La2PtSe (P63/mmc)

The starting structure is a calculated one from the Alexandria database (agm005677939).

Structure relaxed by r2SCAN in our DFT code. Relaxed separately: PBEsol (our DFT code) and the machine-learned potential PET-OMAD-S.

Computing times, on virtual CPUs of a shared AMD EPYC server
Method | k-points | One run
r2SCAN (our DFT code) | 10×10×2 | 50 s on 1 CPU
r2SCAN (VASP) | 10×10×2 | not given
PBEsol (our DFT code) | 10×10×2 | 33 s on 1 CPU
HSE06 (our DFT code) | 6×6×1 | 37 s on 2 CPUs
PET-OMAD-S | n/a | under 1 s on 1 CPU
One run is the wall time to compute the 8-atom cell from scratch, at fixed geometry with those k-points, plus any analysis of its bands, orbitals and charges, which differs between methods.

The density of states is a broadened average over interpolated bands, and can be 20% or more from the value at the Fermi level itself.

Property | Method and value
Formation energy (eV/atom) | r2SCAN gives −1.693, PBEsol gives −1.445, PET-OMAD-S gives −1.516
Volume per atom (Å³) | r2SCAN gives 28.88, PBEsol gives 27.66, PET-OMAD-S gives 27.67
Bulk modulus (GPa) | PBEsol gives 71, PET-OMAD-S gives 71
Density of states at E_F (states/eV per atom) | r2SCAN gives 0.47, PBEsol gives 0.47
Shear modulus (GPa) | PBEsol gives 28, PET-OMAD-S gives 16
Debye temperature from elasticity (K) | PBEsol gives 203, PET-OMAD-S gives 154
Highest phonon at Γ (cm⁻¹) | PBEsol gives 158, PET-OMAD-S gives 158

It has no band gap in r2SCAN.

At 0 K, PBEsol finds no imaginary vibration at the zone centre.

data_La2PtSe
_symmetry_space_group_name_H-M 'P63/mmc'
_symmetry_Int_Tables_number 194
_cell_length_a 4.189
_cell_length_b 4.189
_cell_length_c 15.203
_cell_angle_alpha 90
_cell_angle_beta 90
_cell_angle_gamma 120
loop_
_atom_site_label
_atom_site_fract_x
_atom_site_fract_y
_atom_site_fract_z
Se1 0.3333 0.6667 0.25
La1 0.6667 0.3333 0.1127
Pt1 0 0 0